Relaxed structures: TiRu

In TiRu, one Ti atom in 16 was replaced by Si, Sr or Y. All runs used one cell of 32 atoms, in which the atoms and the lattice relaxed.

Si substituting for Ti in TiRu (Pm-3m), 1 in 16, relaxed in r2SCAN:
{"group": "Fm-3m", "cell": {"a": 12.228}, "sites": [["Ru", "32f", 0.124, 0.124, 0.124], ["Ru", "32f", 0.1249, 0.1249, 0.3751], ["Si", "4a", 0, 0, 0], ["Ti", "4b", 0, 0, 0.5], ["Ti", "8c", 0.25, 0.25, 0.25], ["Ti", "24d", 0, 0.25, 0.25], ["Ti", "24e", 0, 0, 0.247]]}

Si substituting for Ti in TiRu (Pm-3m), 1 in 16, relaxed in PBEsol:
{"group": "Fm-3m", "cell": {"a": 12.15}, "sites": [["Ru", "32f", 0.124, 0.124, 0.124], ["Ru", "32f", 0.125, 0.125, 0.375], ["Si", "4a", 0, 0, 0], ["Ti", "4b", 0, 0, 0.5], ["Ti", "8c", 0.25, 0.25, 0.25], ["Ti", "24d", 0, 0.25, 0.25], ["Ti", "24e", 0, 0, 0.2474]]}

Sr substituting for Ti in TiRu (Pm-3m), 1 in 16, relaxed in r2SCAN:
{"group": "Fm-3m", "cell": {"a": 12.377}, "sites": [["Ru", "32f", 0.1237, 0.1237, 0.3763], ["Ru", "32f", 0.1309, 0.1309, 0.1309], ["Sr", "4a", 0, 0, 0], ["Ti", "4b", 0, 0, 0.5], ["Ti", "8c", 0.25, 0.25, 0.25], ["Ti", "24d", 0, 0.25, 0.25], ["Ti", "24e", 0, 0, 0.2543]]}

Sr substituting for Ti in TiRu (Pm-3m), 1 in 16, relaxed in PBEsol:
{"group": "Fm-3m", "cell": {"a": 12.288}, "sites": [["Ru", "32f", 0.1238, 0.1238, 0.3762], ["Ru", "32f", 0.1306, 0.1306, 0.1306], ["Sr", "4a", 0, 0, 0], ["Ti", "4b", 0, 0, 0.5], ["Ti", "8c", 0.25, 0.25, 0.25], ["Ti", "24d", 0, 0.25, 0.25], ["Ti", "24e", 0, 0, 0.2541]]}

Y substituting for Ti in TiRu (Pm-3m), 1 in 16, relaxed in r2SCAN:
{"group": "Fm-3m", "cell": {"a": 12.352}, "sites": [["Ru", "32f", 0.1242, 0.1242, 0.3758], ["Ru", "32f", 0.1291, 0.1291, 0.1291], ["Ti", "4b", 0, 0, 0.5], ["Ti", "8c", 0.25, 0.25, 0.25], ["Ti", "24d", 0, 0.25, 0.25], ["Ti", "24e", 0, 0, 0.2536], ["Y", "4a", 0, 0, 0]]}

Y substituting for Ti in TiRu (Pm-3m), 1 in 16, relaxed in PBEsol:
{"group": "Fm-3m", "cell": {"a": 12.266}, "sites": [["Ru", "32f", 0.1243, 0.1243, 0.3757], ["Ru", "32f", 0.129, 0.129, 0.129], ["Ti", "4b", 0, 0, 0.5], ["Ti", "8c", 0.25, 0.25, 0.25], ["Ti", "24d", 0, 0.25, 0.25], ["Ti", "24e", 0, 0, 0.2535], ["Y", "4a", 0, 0, 0]]}

Y substituting for Ti in TiRu (Pm-3m), 1 in 16, relaxed in r2SCAN+rVV10+SOC:
{"group": "Fm-3m", "cell": {"a": 12.32}, "sites": [["Ru", "32f", 0.1242, 0.1242, 0.3758], ["Ru", "32f", 0.129, 0.129, 0.129], ["Ti", "4b", 0, 0, 0.5], ["Ti", "8c", 0.25, 0.25, 0.25], ["Ti", "24d", 0, 0.25, 0.25], ["Ti", "24e", 0, 0, 0.2535], ["Y", "4a", 0, 0, 0]]}
